Lu2Cu2SrPbS6 (Amm2)

This crystal was derived from LuCuPbSe3 (Cmcm) by replacing 50% of the Pb by Sr in an ordered pattern, then replacing Se by S.

How was it computed?
The geometry is from HSE06 (our DFT code, 420 eV cutoff) under symmetry constraints. Values from r2SCAN (our DFT code) and the machine-learned potential MACE-MPA-0 follow a separate relaxation.

Computing times, on virtual CPUs of a shared AMD EPYC server
Method | k-points | One run
HSE06 (our DFT code) | 6×6×2 | 78 s on 4 CPUs
r2SCAN (our DFT code) | 6×6×2 | 83 s on 1 CPU
r2SCAN+rVV10 (our DFT code) | 6×6×2 | 50 s on 1 CPU
MS-PBEl (VASP) | 6×6×2 | not given
HISS (our DFT code) | 4×4×1 | 95 s on 1 CPU
MACE-MPA-0 | n/a | under 1 s on 1 CPU
One run is the wall time to compute the 12-atom cell from scratch, at fixed geometry with those k-points, plus any analysis of its bands, orbitals and charges, which differs between methods.

Spin-orbit coupling is left out of the properties listed below, though the crystal holds Pb. The formation energy's elemental references include the S8 molecule.

Where are the atoms?
The crystal is orthorhombic (Amm2). Its primitive cell in extended XYZ format, in Å:
12
Lattice="1.9485 -6.4902 0 1.9485 6.4902 0 0 0 10.0572" pbc="T T T"
Cu 1.948 0.35 2.514
Cu 1.948 -0.387 7.543
S 1.948 5.496 2.514
S 1.948 -5.493 7.543
S 1.948 -1.756 5.667
S 1.948 1.748 4.375
S 1.948 1.748 0.654
S 1.948 -1.756 9.419
Lu 1.948 -6.479 10.056
Lu 1.948 -6.479 5.03
Sr 1.948 -3.239 2.514
Pb 1.948 3.266 7.543

What does the calculation predict?
Property | Method and value
Band gap (eV) | HSE06 gives 2.59, r2SCAN gives 1.86
Formation energy (eV/atom) | HSE06 gives −1.555, r2SCAN gives −1.622, MACE-MPA-0 gives −1.396
Volume per atom (Å³) | HSE06 gives 21.20, r2SCAN gives 21.01, MACE-MPA-0 gives 21.16
Harmonic-mean electron mass (m_e) | r2SCAN gives 0.648

In HSE06 the gap is indirect.

What is known of its stability?
At 0 K, PBEsol in our DFT code finds almost no stiffness against one strain.